Fe2PdCu (P3m1)

This crystal was built from Fe2PdNi (P3m1; itself made from Ni by substitution) by replacing Ni by Cu.

Method
Structure relaxed by PBEsol in the program VASP. Relaxed separately: the machine-learned potential PET-OMat-S.

Computing times, on virtual CPUs of a shared AMD EPYC server
Method | k-points | One run
PBEsol (VASP) | 16×16×4 | 2.4 min on 2 CPUs
PET-OMat-S | n/a | under 1 s on 1 CPU
One run is the wall time to compute the 4-atom cell from scratch, at fixed geometry with those k-points, plus any analysis of its bands, orbitals and charges, which differs between methods.

A machine-learned potential finds that this structure, once disturbed, distorts and gains at least 39 meV per atom. The Fermi velocity is from interpolated bands, which at times puts it 10 to 20% too low. The density of states is a broadened average over interpolated bands, and can be 20% or more from the value at the Fermi level itself. Bulk Fe2PdCu was computed with parallel spins. At its relaxed geometry under PBEsol, one antiparallel start ends about 95 meV per magnetic atom higher, and no other order was tried.

Structure
The crystal is trigonal (P3m1). Its primitive cell in JSON:
{"lattice_angstrom": [[2.5929, 0.0, 0.0], [-1.2964, 2.2455, 0.0], [0.0, 0.0, 8.5103]], "species": ["Fe", "Fe", "Cu", "Pd"], "fractional": [[0.3333, 0.6667, 0.6296], [0.6667, 0.3333, 0.8769], [0.3333, 0.6667, 0.117], [0.6667, 0.3333, 0.3765]]}

Properties
Property | PBEsol | PET-OMat-S
Formation energy (eV/atom) | 0.123 | 0.091
Spin moment per atom (μB) | 1.39 | n/a
Volume per atom (Å³) | 12.39 | 12.90
Density of states at E_F (states/eV per atom) | 0.93 | n/a
Mean Fermi velocity (10⁵ m/s) | 3.0 | n/a

It has no band gap in PBEsol, and the states at the Fermi level are mainly Fe d.

Stability
At 0 K, PET-OMat-S finds it unstable, with imaginary vibration at the zone centre (down to 83i cm⁻¹). In PBEsol it is unstable against its elements.